Relaxed structures from a DFT study of Fe on Mg's site in MgO (Fm-3m)

They can include metastable forms and reference structures, such as a clean host or a free molecule. Learned potentials proposed many of the starting structures, and made any amorphous part.

A periodic cell (FeMg38O39, atomic moments summing to 3.9 μB), relaxed in r2SCAN:
78
Lattice="-6.306 4.204 6.306 -6.306 -6.306 4.204 6.306 4.204 6.306" pbc="T T T"
O -2.095 -2.102 2.1
Mg -2.113 -0.002 2.096
O -0.001 0.009 2.107
Mg -4.206 -4.21 4.197
O -4.201 -2.104 4.197
Mg -2.104 -2.103 4.202
Mg -4.201 -0.004 4.201
O -2.1 0.001 4.197
Mg 0.001 0.004 4.201
O -4.208 2.101 4.2
Mg -2.103 2.104 4.202
O 0.001 2.103 4.204
Mg 2.105 2.104 4.202
Mg -6.305 -4.186 6.304
O -4.209 -4.207 6.301
O -6.304 -2.093 6.304
Mg -4.201 -2.103 6.3
O -2.099 -2.107 6.305
Mg -6.305 -0.014 6.306
O -4.2 -0.002 6.304
Mg -2.103 -0.003 6.299
O 0.001 -0.005 6.296
O -6.305 2.043 6.298
Mg -4.206 2.104 6.305
O -2.099 2.098 6.301
Mg 0.002 2.098 6.304
O 2.102 2.099 6.302
O 4.147 4.202 6.304
O -8.401 -2.104 8.402
Mg -6.303 -2.106 8.403
O -4.206 -2.104 8.403
Mg -2.109 -2.104 8.407
Mg -8.41 -0.004 8.406
O -6.306 -0.009 8.41
Mg -4.202 -0.003 8.406
O -2.096 -0.005 8.401
Mg 0 0.004 8.404
Mg -6.304 2.095 8.403
O -4.208 2.103 8.406
Mg -2.102 2.101 8.4
O 0.002 2.107 8.398
Mg 2.105 2.102 8.401
Mg -4.194 4.202 8.399
O -2.097 4.202 8.404
Mg 0 4.205 8.405
O 2.097 4.203 8.405
O -10.452 -2.104 10.503
Mg -8.385 -2.104 10.505
O -6.305 -2.104 10.506
Mg -4.225 -2.104 10.506
O -8.404 0 10.506
Mg -6.304 0 10.504
O -4.204 0 10.506
Mg -2.096 -0.005 10.502
O 0.002 0.055 10.509
O -6.307 2.103 10.512
Mg -4.203 2.101 10.508
O -2.106 2.101 10.503
Mg -0.001 2.112 10.501
O -4.204 4.205 10.501
Mg -2.102 4.201 10.507
O 0.001 4.191 10.504
O -2.096 6.306 10.506
Mg 0.001 6.285 10.504
Mg -8.41 -0.006 12.605
O -6.306 -0.004 12.605
Mg -4.201 -0.006 12.605
O -2.097 -0.003 12.607
Mg -6.304 2.095 12.606
O -4.203 2.097 12.61
Mg -2.101 2.102 12.606
Mg -4.201 4.202 12.604
O -2.104 4.202 12.61
Mg -2.097 6.308 12.61
O -6.302 2.09 14.7
Mg -4.191 2.1 14.71
O -4.21 4.2 14.707
Fe -6.305 2.1 16.811

A periodic cell (FeMg38O39, charge +2, atomic moments summing to 2 μB), relaxed in r2SCAN:
78
Lattice="-6.306 4.204 6.306 -6.306 -6.306 4.204 6.306 4.204 6.306" pbc="T T T"
O 0.004 0.005 1.967
O -2.096 -2.096 2.093
Mg -2.111 -0.003 2.125
Mg -4.192 -4.176 4.195
O -4.219 -2.111 4.199
Mg -2.106 -2.103 4.196
Mg -4.198 0.001 4.201
O -2.085 -0.001 4.19
O -4.209 2.108 4.21
Mg -2.102 2.101 4.201
O 0.001 2.087 4.195
Mg 2.105 2.101 4.198
Mg 0.001 0.005 4.256
Mg -6.305 -4.191 6.315
O -4.209 -4.214 6.289
O -6.305 -2.119 6.288
Mg -4.198 -2.107 6.301
O -2.085 -2.105 6.307
Mg -6.305 -0.055 6.307
O -4.221 0.003 6.302
Mg -2.108 -0.003 6.302
O 0 -0.016 6.321
Mg -4.189 2.068 6.305
O -2.114 2.118 6.304
Mg 0.003 2.099 6.307
O 2.119 2.118 6.303
O -6.303 2.233 6.301
O -4.422 4.201 6.304
Mg -2.04 4.202 6.302
O 0.002 4.202 6.302
O -8.424 -2.107 8.422
Mg -6.306 -2.106 8.402
O -4.189 -2.106 8.421
Mg -2.115 -2.104 8.371
Mg -8.409 -0.003 8.406
O -6.303 0.008 8.387
Mg -4.198 -0.003 8.404
O -2.092 -0.011 8.408
Mg 0.003 0.005 8.393
Mg -6.307 2.093 8.413
O -4.212 2.109 8.399
Mg -2.106 2.102 8.403
O -0.001 2.091 8.42
Mg 2.105 2.101 8.402
Mg -4.189 4.203 8.436
O -2.114 4.205 8.386
Mg 0.003 4.205 8.405
O 2.12 4.205 8.385
Mg -4.263 -2.104 10.505
O -1.881 -2.102 10.502
O -0.001 -0.135 10.505
O -8.424 -0.02 10.505
Mg -6.307 -0.001 10.501
O -4.191 -0.02 10.503
Mg -2.116 0.03 10.502
O -6.304 2.114 10.486
Mg -4.196 2.102 10.505
O -2.083 2.095 10.505
Mg 0.001 2.153 10.5
O -4.219 4.204 10.5
Mg -2.106 4.206 10.507
O 0.001 4.217 10.519
O -2.094 6.312 10.518
Mg 0.001 6.289 10.492
Mg -8.409 -0.002 12.609
O -6.305 0.011 12.612
Mg -4.202 -0.003 12.607
O -2.095 -0.01 12.597
Mg -6.305 2.093 12.552
O -4.22 2.099 12.616
Mg -2.106 2.097 12.607
Mg -4.197 4.201 12.611
O -2.084 4.209 12.609
Mg -2.112 6.275 12.613
Fe 0.002 8.406 12.608
Mg -4.193 2.1 14.682
O -4.208 4.193 14.714
O -6.308 2.093 14.84

A periodic cell (FeMg38O39, charge +2, atomic moments summing to 3.9 μB), relaxed in r2SCAN:
78
Lattice="-6.306 4.204 6.306 -6.306 -6.306 4.204 6.306 4.204 6.306" pbc="T T T"
O 0.001 0 1.896
O -2.092 -2.093 2.084
Mg -2.151 -0.002 2.098
Mg -4.156 -4.203 4.2
O -4.219 -2.117 4.203
Mg -2.106 -2.102 4.191
Mg -4.199 0.004 4.202
O -2.082 -0.005 4.184
O -4.211 2.113 4.21
Mg -2.096 2.097 4.197
O 0.001 2.069 4.186
Mg 2.098 2.097 4.197
Mg 0.002 0 4.263
Mg -6.305 -4.183 6.321
O -4.211 -4.218 6.291
O -6.305 -2.127 6.278
Mg -4.2 -2.11 6.299
O -2.082 -2.1 6.317
Mg -6.304 -0.058 6.303
O -4.217 0.011 6.298
Mg -2.104 -0.004 6.31
O 0.002 -0.029 6.329
Mg -4.157 2.097 6.301
O -2.088 2.097 6.303
Mg 0.001 2.1 6.31
O 2.09 2.098 6.303
O -6.305 2.273 6.301
Mg -2.061 4.202 6.302
O -8.394 -2.106 8.402
Mg -6.305 -2.11 8.402
O -4.215 -2.106 8.401
Mg -2.151 -2.103 8.403
Mg -8.404 0.001 8.4
O -6.306 0.01 8.373
Mg -4.208 0.001 8.401
O -2.094 -0.013 8.416
Mg 0 0.022 8.388
Mg -6.304 2.076 8.419
O -4.21 2.112 8.391
Mg -2.095 2.098 8.406
O 0.002 2.088 8.434
Mg 2.1 2.097 8.406
Mg -4.153 4.202 8.404
O -2.089 4.204 8.406
Mg 0.001 4.208 8.406
O 2.09 4.204 8.405
O -10.512 -2.104 10.506
O -6.305 -2.104 10.506
Mg -4.243 -2.104 10.505
O -2.098 -2.104 10.506
O 0.002 -0.175 10.506
O -8.393 0.001 10.504
Mg -6.304 -0.002 10.498
O -4.215 0.001 10.504
Mg -2.147 0.001 10.506
O -6.306 2.127 10.478
Mg -4.2 2.102 10.497
O -2.087 2.087 10.509
Mg 0 2.156 10.505
O -4.221 4.199 10.49
Mg -2.103 4.208 10.508
O 0.002 4.225 10.529
O -2.094 6.317 10.516
Mg 0.001 6.281 10.486
Mg -6.305 2.098 12.544
Mg -8.402 0.001 12.61
O -6.305 0.029 12.621
Mg -4.208 0.002 12.611
O -2.094 -0.014 12.597
O -4.222 2.104 12.623
Mg -2.105 2.094 12.605
Mg -4.198 4.2 12.616
O -2.085 4.215 12.604
Mg -2.148 6.301 12.607
Mg -4.153 2.1 14.71
O -4.212 4.191 14.723
O -6.305 2.098 14.911
Fe -6.305 2.1 16.812

A periodic cell (FeMg38O39, charge +4), relaxed in r2SCAN:
78
Lattice="-6.306 4.204 6.306 -6.306 -6.306 4.204 6.306 4.204 6.306" pbc="T T T"
O 0.001 -0.003 1.898
O -2.086 -2.09 2.08
Mg -2.132 -0.002 2.128
Mg -4.171 -4.176 4.197
O -4.219 -2.112 4.2
Mg -2.104 -2.101 4.197
Mg -4.199 0.002 4.2
O -2.084 -0.001 4.193
O -4.214 2.115 4.215
Mg -2.097 2.099 4.205
O 0.001 2.07 4.193
Mg 2.098 2.1 4.206
Mg 0.001 -0.001 4.272
Mg -6.305 -4.186 6.333
O -4.214 -4.222 6.286
O -6.305 -2.138 6.28
Mg -4.201 -2.108 6.302
O -2.085 -2.104 6.307
Mg -6.304 -0.074 6.307
O -4.22 0.006 6.301
Mg -2.106 -0.003 6.305
O 0.001 -0.021 6.332
Mg -4.169 2.07 6.303
O -2.109 2.116 6.308
Mg 0 2.099 6.311
O 2.11 2.116 6.308
O -6.307 2.301 6.297
O 0.001 4.203 6.303
Mg 2.029 4.202 6.302
O 4.404 4.201 6.301
O -8.415 -2.111 8.419
Mg -6.305 -2.112 8.402
O -4.195 -2.11 8.42
Mg -2.133 -2.103 8.372
Mg -8.402 -0.009 8.402
O -6.306 0.006 8.376
Mg -4.208 -0.007 8.403
O -2.088 -0.016 8.42
Mg 0 0.027 8.378
Mg -6.303 2.071 8.429
O -4.215 2.115 8.388
Mg -2.096 2.107 8.405
O 0.001 2.092 8.433
Mg 2.098 2.106 8.405
Mg -4.171 4.202 8.434
O -2.11 4.21 8.387
Mg 0.001 4.211 8.407
O 2.112 4.209 8.388
O -10.704 -2.105 10.504
Mg -8.335 -2.104 10.505
O 0.002 -0.208 10.508
O -8.416 -0.016 10.5
Mg -6.305 0.001 10.498
O -4.194 -0.018 10.5
Mg -2.135 0.028 10.504
O -6.306 2.12 10.476
Mg -4.2 2.101 10.504
O -2.084 2.093 10.507
Mg 0.001 2.176 10.503
O -4.22 4.202 10.498
Mg -2.104 4.208 10.505
O 0.001 4.236 10.529
O -2.091 6.321 10.52
Mg 0.002 6.284 10.474
Mg -6.304 2.098 12.539
Mg -8.402 -0.001 12.602
O -6.305 0.027 12.614
Mg -4.208 -0.001 12.601
O -2.089 -0.018 12.591
O -4.218 2.1 12.614
Mg -2.103 2.096 12.608
Mg -4.199 4.201 12.61
O -2.084 4.21 12.606
Mg -2.137 6.274 12.609
Mg -4.17 2.098 14.678
O -4.216 4.188 14.725
O -6.304 2.099 14.902
Fe -6.304 2.101 16.81

A periodic cell (FeMg38O39, charge +4, atomic moments summing to 3.8 μB), relaxed in r2SCAN:
78
Lattice="-6.306 4.204 6.306 -6.306 -6.306 4.204 6.306 4.204 6.306" pbc="T T T"
O 0.001 -0.002 1.893
O -2.089 -2.09 2.083
Mg -2.13 -0.002 2.127
Mg -4.175 -4.175 4.199
O -4.223 -2.111 4.2
Mg -2.106 -2.102 4.194
Mg -4.198 0.005 4.2
O -2.083 -0.003 4.192
O -4.215 2.116 4.214
Mg -2.102 2.099 4.2
O 0.001 2.073 4.192
Mg 2.103 2.099 4.2
Mg 0.001 0 4.273
Mg -6.305 -4.183 6.329
O -4.215 -4.222 6.287
O -6.305 -2.135 6.28
Mg -4.199 -2.11 6.301
O -2.083 -2.104 6.309
Mg -6.305 -0.078 6.306
O -4.223 0.005 6.3
Mg -2.107 -0.003 6.308
O 0.001 -0.021 6.331
Mg -4.174 2.069 6.302
O -2.111 2.117 6.305
Mg 0.001 2.098 6.31
O 2.114 2.117 6.305
O -6.305 2.304 6.301
Mg -2.031 4.202 6.301
O -8.416 -2.108 8.42
Mg -6.305 -2.113 8.4
O -4.194 -2.108 8.42
Mg -2.13 -2.103 8.374
Mg -8.406 -0.004 8.402
O -6.305 0.004 8.376
Mg -4.202 -0.003 8.402
O -2.088 -0.016 8.419
Mg 0.001 0.029 8.382
Mg -6.305 2.07 8.425
O -4.216 2.114 8.389
Mg -2.102 2.102 8.405
O 0 2.095 8.431
Mg 2.102 2.102 8.405
Mg -4.173 4.201 8.433
O -2.11 4.207 8.387
Mg 0.001 4.211 8.407
O 2.113 4.206 8.387
O -10.712 -2.104 10.505
O -6.305 -2.104 10.505
Mg -4.274 -2.104 10.506
O -1.898 -2.104 10.505
O 0.001 -0.207 10.505
O -8.418 -0.019 10.502
Mg -6.305 0.001 10.497
O -4.193 -0.019 10.502
Mg -2.13 0.029 10.505
O -6.305 2.12 10.476
Mg -4.197 2.101 10.5
O -2.081 2.093 10.507
Mg 0.001 2.177 10.502
O -4.221 4.202 10.498
Mg -2.106 4.209 10.506
O 0.001 4.233 10.527
O -2.089 6.32 10.52
Mg 0.001 6.282 10.478
Mg -6.305 2.098 12.535
Mg -8.407 -0.001 12.607
O -6.305 0.026 12.615
Mg -4.202 -0.001 12.607
O -2.089 -0.017 12.592
O -4.221 2.101 12.615
Mg -2.106 2.094 12.607
Mg -4.198 4.201 12.614
O -2.081 4.21 12.607
Mg -2.129 6.274 12.608
Mg -4.173 2.1 14.68
O -4.215 4.188 14.725
O -6.304 2.1 14.912
Fe -6.305 2.1 16.812

A periodic cell (FeMg38O39, charge -2, atomic moments summing to 2.4 μB), relaxed in r2SCAN:
78
Lattice="-6.306 4.204 6.306 -6.306 -6.306 4.204 6.306 4.204 6.306" pbc="T T T"
O -2.102 -2.106 2.098
Mg -2.082 -0.004 2.075
O -0.002 0.002 2.23
Mg -4.226 -4.23 4.197
O -4.194 -2.096 4.195
Mg -2.104 -2.099 4.197
Mg -4.201 0.002 4.205
O -2.112 0.003 4.208
Mg 0.001 0.006 4.225
O -4.204 2.101 4.203
Mg -2.101 2.099 4.2
O -0.001 2.115 4.209
Mg 2.099 2.101 4.202
Mg -6.3 -4.228 6.276
O -4.198 -4.206 6.3
O -6.305 -2.099 6.306
Mg -4.201 -2.107 6.297
O -2.111 -2.109 6.293
Mg -6.305 -0.026 6.308
O -4.193 -0.011 6.307
Mg -2.103 -0.007 6.303
O 0.001 0.001 6.295
O -6.303 1.971 6.303
Mg -4.223 2.123 6.31
O -2.089 2.089 6.303
Mg 0.002 2.091 6.307
O 2.093 2.088 6.305
Mg 2.076 4.201 6.301
O 4.072 4.202 6.303
O -8.394 -2.108 8.392
Mg -6.303 -2.107 8.396
O -4.212 -2.106 8.392
Mg -2.077 -2.107 8.428
Mg -8.403 -0.006 8.403
O -6.304 -0.01 8.416
Mg -4.205 -0.004 8.404
O -2.102 -0.005 8.4
Mg 0.001 -0.032 8.428
Mg -6.305 2.13 8.379
O -4.202 2.103 8.407
Mg -2.098 2.102 8.403
O 0 2.108 8.391
Mg 2.099 2.104 8.404
Mg -4.227 4.205 8.379
O -2.092 4.205 8.415
Mg -0.001 4.206 8.412
O 2.09 4.207 8.416
O -10.376 -2.104 10.505
Mg -8.38 -2.103 10.506
O -6.305 -2.104 10.506
O -8.398 0.01 10.502
Mg -6.306 0.007 10.501
O -4.215 0.01 10.504
Mg -2.082 -0.025 10.497
O -0.002 0.128 10.504
O -6.305 2.097 10.511
Mg -4.2 2.105 10.504
O -2.111 2.109 10.5
Mg 0.001 2.125 10.499
O -4.192 4.207 10.515
Mg -2.103 4.206 10.51
O 0.001 4.197 10.501
O -2.105 6.305 10.507
Mg -0.004 6.327 10.531
Mg -8.403 -0.003 12.605
O -6.303 -0.017 12.599
Mg -4.203 -0.001 12.607
O -2.1 -0.003 12.604
Mg -6.305 2.092 12.582
O -4.192 2.095 12.599
Mg -2.103 2.096 12.603
Mg -4.199 4.197 12.611
O -2.109 4.194 12.612
Mg -2.078 6.329 12.611
O -6.302 2.096 14.577
Mg -4.222 2.102 14.732
O -4.202 4.204 14.709
Fe -6.305 2.1 16.812

A periodic cell (FeMg38O39, charge -1, atomic moments summing to 3 μB), relaxed in r2SCAN:
78
Lattice="-6.306 4.204 6.306 -6.306 -6.306 4.204 6.306 4.204 6.306" pbc="T T T"
O -2.099 -2.101 2.096
Mg -2.065 0.004 2.079
O 0.002 0 2.264
Mg -4.213 -4.219 4.198
O -4.197 -2.097 4.195
Mg -2.104 -2.098 4.196
Mg -4.203 0.001 4.202
O -2.116 0.004 4.215
Mg 0.001 0.004 4.232
O -4.198 2.098 4.204
Mg -2.095 2.102 4.199
O 0.005 2.116 4.213
Mg 2.103 2.1 4.202
Mg -6.309 -4.242 6.279
O -4.205 -4.208 6.299
O -6.304 -2.099 6.305
Mg -4.201 -2.108 6.299
O -2.114 -2.11 6.289
Mg -6.304 -0.016 6.306
O -4.196 -0.007 6.306
Mg -2.102 -0.01 6.307
O 0.003 0.007 6.293
O -6.307 2.001 6.304
Mg -4.217 2.114 6.303
O -2.096 2.089 6.304
Mg -0.002 2.095 6.307
O 2.092 2.092 6.306
Mg -2.084 4.201 6.302
O 4.104 4.202 6.303
O -8.402 -2.103 8.395
Mg -6.306 -2.11 8.396
O -4.21 -2.108 8.395
Mg -2.067 -2.103 8.424
Mg -8.408 -0.002 8.402
O -6.309 -0.01 8.413
Mg -4.209 -0.008 8.404
O -2.108 0.002 8.406
Mg -0.004 -0.04 8.422
Mg -6.301 2.138 8.386
O -4.196 2.096 8.401
Mg -2.095 2.106 8.403
O 0.005 2.108 8.394
Mg 2.104 2.101 8.405
Mg -4.237 4.201 8.383
O -2.094 4.206 8.412
Mg 0.002 4.209 8.411
O 2.098 4.202 8.412
O -10.408 -2.104 10.505
O -6.305 -2.104 10.506
Mg -4.219 -2.102 10.505
O -8.396 0.006 10.501
Mg -6.302 0.003 10.5
O -4.208 0.009 10.503
Mg -2.087 -0.016 10.504
O 0.003 0.097 10.502
O -6.306 2.091 10.515
Mg -4.202 2.108 10.5
O -2.108 2.106 10.501
Mg 0.001 2.114 10.501
O -4.19 4.208 10.518
Mg -2.104 4.206 10.508
O 0 4.197 10.502
O -2.098 6.306 10.508
Mg 0.005 6.34 10.528
Mg -8.407 -0.002 12.605
O -6.308 -0.017 12.595
Mg -4.208 -0.004 12.608
O -2.106 0 12.603
Mg -6.305 2.094 12.576
O -4.189 2.094 12.592
Mg -2.102 2.098 12.605
Mg -4.199 4.197 12.611
O -2.106 4.196 12.612
Mg -2.092 6.317 12.609
Fe 0.001 8.406 12.608
O -6.305 2.098 14.543
Mg -4.239 2.095 14.728
O -4.205 4.199 14.711

A periodic cell (FeMg38O39, charge +1, atomic moments summing to 4.8 μB), relaxed in r2SCAN:
78
Lattice="-6.306 4.204 6.306 -6.306 -6.306 4.204 6.306 4.204 6.306" pbc="T T T"
O -2.096 -2.098 2.091
Mg -2.117 -0.002 2.113
O 0.001 -0.002 2.054
Mg -4.187 -4.19 4.2
O -4.208 -2.106 4.2
Mg -2.101 -2.104 4.198
Mg -4.203 -0.001 4.2
O -2.096 -0.002 4.197
Mg 0.001 -0.001 4.221
O -4.208 2.106 4.205
Mg -2.101 2.1 4.2
O 0.001 2.092 4.197
Mg 2.103 2.101 4.2
Mg -6.305 -4.193 6.317
O -4.208 -4.212 6.296
O -6.305 -2.113 6.295
Mg -4.202 -2.105 6.302
O -2.096 -2.104 6.304
Mg -6.305 -0.023 6.303
O -4.209 0 6.301
Mg -2.102 -0.002 6.303
O 0.001 -0.008 6.31
O -6.305 2.144 6.301
Mg -4.187 2.085 6.301
O -2.104 2.106 6.302
Mg 0.001 2.1 6.303
O 2.106 2.106 6.302
O -8.41 -2.105 8.409
Mg -6.305 -2.105 8.404
O -4.2 -2.105 8.409
Mg -2.117 -2.104 8.388
Mg -8.406 -0.002 8.404
O -6.304 0.001 8.395
Mg -4.202 -0.002 8.404
O -2.095 -0.007 8.41
Mg 0.002 0.014 8.39
Mg -6.306 2.085 8.417
O -4.209 2.106 8.397
Mg -2.101 2.1 8.403
O 0 2.098 8.412
Mg 2.102 2.1 8.403
Mg -4.187 4.202 8.419
O -2.104 4.203 8.398
Mg 0.001 4.203 8.403
O 2.106 4.203 8.398
O -10.551 -2.104 10.505
Mg -8.385 -2.104 10.506
O -6.305 -2.104 10.506
Mg -4.225 -2.104 10.506
O -2.058 -2.104 10.505
O -8.41 -0.007 10.505
Mg -6.305 -0.002 10.504
O -4.2 -0.007 10.505
Mg -2.117 0.014 10.506
O 0.001 -0.046 10.506
O -6.304 2.106 10.497
Mg -4.202 2.1 10.504
O -2.095 2.098 10.506
Mg 0.002 2.122 10.505
O -4.209 4.202 10.503
Mg -2.102 4.203 10.505
O 0.001 4.211 10.512
O -2.096 6.31 10.511
Mg 0.001 6.291 10.49
Mg -8.407 -0.002 12.607
O -6.305 0.007 12.61
Mg -4.203 -0.002 12.607
O -2.096 -0.008 12.602
Mg -6.305 2.099 12.586
O -4.208 2.1 12.61
Mg -2.102 2.099 12.608
Mg -4.202 4.202 12.609
O -2.096 4.205 12.607
Mg -2.117 6.289 12.607
Mg -4.187 2.1 14.694
O -4.208 4.197 14.716
O -6.305 2.1 14.753
Fe -6.305 2.1 16.811

A periodic cell (FeMg38O39, charge +3, atomic moments summing to 2.9 μB), relaxed in r2SCAN:
78
Lattice="-6.306 4.204 6.306 -6.306 -6.306 4.204 6.306 4.204 6.306" pbc="T T T"
O 0.001 -0.003 1.896
O -2.087 -2.087 2.08
Mg -2.141 -0.002 2.136
Mg -4.163 -4.168 4.198
O -4.223 -2.111 4.201
Mg -2.106 -2.103 4.193
Mg -4.198 0.006 4.201
O -2.08 -0.002 4.192
O -4.218 2.119 4.217
Mg -2.1 2.099 4.202
O 0.002 2.072 4.192
Mg 2.103 2.099 4.202
Mg 0.001 0.004 4.292
Mg -6.305 -4.178 6.339
O -4.218 -4.224 6.284
O -6.305 -2.139 6.276
Mg -4.196 -2.111 6.3
O -2.079 -2.103 6.309
Mg -6.306 -0.094 6.309
O -4.225 0.005 6.301
Mg -2.108 -0.003 6.308
O 0 -0.026 6.337
Mg -4.163 2.062 6.302
O -2.109 2.118 6.306
Mg 0.002 2.098 6.309
O 2.111 2.118 6.306
O -6.305 2.302 6.302
Mg 2.014 4.202 6.302
O -8.416 -2.109 8.422
Mg -6.306 -2.113 8.4
O -4.195 -2.109 8.422
Mg -2.142 -2.104 8.365
Mg -8.405 -0.005 8.403
O -6.303 0.004 8.375
Mg -4.202 -0.005 8.403
O -2.084 -0.019 8.421
Mg 0.002 0.037 8.376
Mg -6.306 2.062 8.432
O -4.219 2.117 8.386
Mg -2.102 2.103 8.404
O 0 2.094 8.431
Mg 2.102 2.103 8.404
Mg -4.162 4.203 8.441
O -2.109 4.207 8.385
Mg 0.002 4.211 8.407
O 2.112 4.207 8.386
O -10.711 -2.104 10.505
Mg -8.318 -2.104 10.506
O -6.305 -2.104 10.506
O -1.899 -2.104 10.505
O 0.001 -0.203 10.505
O -8.416 -0.02 10.501
Mg -6.306 0.001 10.497
O -4.195 -0.02 10.501
Mg -2.142 0.036 10.505
O -6.304 2.125 10.471
Mg -4.196 2.101 10.499
O -2.079 2.093 10.506
Mg 0.002 2.193 10.498
O -4.225 4.201 10.498
Mg -2.107 4.21 10.507
O 0 4.238 10.531
O -2.085 6.322 10.523
Mg 0.002 6.277 10.468
Mg -6.305 2.094 12.516
Mg -8.407 -0.001 12.605
O -6.305 0.026 12.615
Mg -4.203 -0.001 12.606
O -2.086 -0.02 12.59
O -4.224 2.101 12.615
Mg -2.106 2.092 12.606
Mg -4.198 4.201 12.614
O -2.081 4.209 12.607
Mg -2.141 6.266 12.608
Mg -4.163 2.1 14.671
O -4.217 4.186 14.727
O -6.306 2.101 14.911
Fe -6.305 2.1 16.811

A periodic cell (FeMg79O80, atomic moments summing to 3.9 μB), relaxed in r2SCAN:
160
Lattice="-4.204 8.408 8.408 -8.408 8.408 -4.204 -4.204 -8.408 8.408" pbc="T T T"
O -4.204 4.204 -2.102
Mg -8.409 6.307 -2.106
O -6.31 6.308 -2.106
O -8.412 8.408 -2.045
Fe 0 0 0
O -4.201 2.1 -0.001
Mg -2.097 2.112 0
Mg -8.408 4.203 0
O -6.305 4.202 0
Mg -4.205 4.205 -0.001
Mg -10.509 6.305 0.001
O -8.409 6.302 0.005
Mg -6.309 6.304 0
Mg -8.41 8.408 0.016
Mg -10.508 10.511 0.002
Mg -6.306 0 2.102
O -4.203 0 2.1
Mg -2.1 0 2.114
O -10.512 2.101 2.103
Mg -8.409 2.103 2.102
O -6.305 2.101 2.102
Mg -4.202 2.102 2.101
O -2.099 2.101 2.1
Mg -10.511 4.205 2.101
O -8.408 4.203 2.103
Mg -6.306 4.204 2.102
O -4.203 4.202 2.1
O -10.51 6.307 2.103
Mg -8.408 6.304 2.103
O -6.306 6.305 2.1
Mg -10.511 8.408 2.103
O -8.408 8.408 2.104
Mg -6.306 8.408 2.102
O -10.51 10.509 2.104
Mg -8.408 10.512 2.103
Mg -10.512 12.61 2.101
O -2.102 -4.204 4.204
Mg -6.306 -2.101 4.203
O -4.204 -2.1 4.202
O -10.511 0.003 4.201
Mg -8.401 0.001 4.203
O -6.306 0.001 4.203
Mg -4.205 0 4.204
O -2.107 0 4.209
Mg -10.513 2.115 4.204
O -8.41 2.101 4.204
Mg -6.306 2.103 4.203
O -4.204 2.101 4.202
O -12.61 2.165 4.205
O -10.506 4.212 4.204
Mg -8.407 4.206 4.204
O -6.307 4.204 4.204
Mg -4.204 4.204 4.203
O -2.102 4.204 4.204
Mg -10.507 6.309 4.204
O -8.405 6.307 4.205
Mg -6.303 6.306 4.202
O -4.204 6.302 4.198
O -10.508 8.409 4.205
Mg -8.405 8.408 4.204
O -6.307 8.409 4.199
Mg -10.508 10.509 4.205
O -8.405 10.51 4.205
O -10.506 12.607 4.205
Mg -6.304 -4.202 6.305
O -4.204 -4.194 6.303
Mg -8.411 -2.102 6.306
O -6.308 -2.1 6.304
Mg -4.205 -2.097 6.303
Mg -10.515 0 6.316
O -8.411 0 6.303
Mg -6.306 0 6.305
O -4.205 0.003 6.306
Mg -12.612 2.099 6.303
O -10.513 2.1 6.305
Mg -8.411 2.102 6.306
O -6.308 2.1 6.305
Mg -4.204 2.101 6.304
O -12.612 4.21 6.31
Mg -10.512 4.206 6.307
O -8.408 4.204 6.306
Mg -6.304 4.202 6.305
O -4.204 4.198 6.302
Mg -12.611 6.307 6.308
O -10.508 6.308 6.307
Mg -8.405 6.306 6.306
O -6.303 6.308 6.307
Mg -4.204 6.309 6.308
O -12.611 8.406 6.306
Mg -10.51 8.408 6.307
O -8.405 8.408 6.309
Mg -6.301 8.409 6.296
Mg -12.611 10.505 6.308
O -10.508 10.508 6.307
Mg -8.405 10.51 6.306
O -12.612 12.602 6.309
Mg -10.512 12.61 6.307
O -6.309 -4.199 8.407
Mg -4.204 -4.184 8.408
O -8.411 -2.102 8.407
Mg -6.308 -2.101 8.406
O -4.204 -2.096 8.408
O -10.509 -0.001 8.413
Mg -8.41 0 8.408
O -6.308 -0.001 8.407
Mg -4.204 0 8.408
O -12.612 2.107 8.413
Mg -10.513 2.102 8.41
O -8.411 2.101 8.407
Mg -6.309 2.1 8.407
O -4.204 2.097 8.408
Mg -12.612 4.204 8.408
O -10.509 4.205 8.408
Mg -8.409 4.202 8.408
O -6.31 4.197 8.407
Mg -4.204 4.184 8.407
O -4.206 6.244 8.406
O -12.613 6.307 8.41
Mg -10.51 6.305 8.408
O -8.406 6.307 8.407
Mg -6.303 6.293 8.408
O -14.708 8.408 8.403
Mg -12.611 8.408 8.408
O -10.51 8.407 8.409
Mg -8.415 8.407 8.409
O -6.305 8.405 8.41
O -12.612 10.508 8.409
Mg -10.51 10.509 8.409
Mg -6.304 -4.202 10.51
Mg -8.408 -2.104 10.508
O -6.306 -2.101 10.507
O -8.408 0 10.507
Mg -6.305 0 10.509
O -10.51 2.103 10.511
Mg -8.408 2.104 10.509
O -6.306 2.102 10.509
O -12.613 4.206 10.511
Mg -10.51 4.204 10.51
O -8.408 4.205 10.509
Mg -6.305 4.203 10.511
O -14.717 6.308 10.512
Mg -12.614 6.307 10.51
O -10.51 6.307 10.51
Mg -8.406 6.306 10.51
O -6.304 6.308 10.508
Mg -14.716 8.408 10.498
O -12.614 8.408 10.511
Mg -6.308 -2.103 12.609
Mg -8.405 0 12.596
Mg -10.507 2.104 12.612
O -8.407 2.106 12.607
Mg -6.307 2.103 12.611
Mg -12.611 4.203 12.613
O -10.511 4.206 12.612
Mg -8.407 4.205 12.612
Mg -14.719 6.296 12.611
O -12.616 6.308 12.612
O -8.405 0 14.656
O -10.506 2.1 14.718
Mg -8.407 2.101 14.718
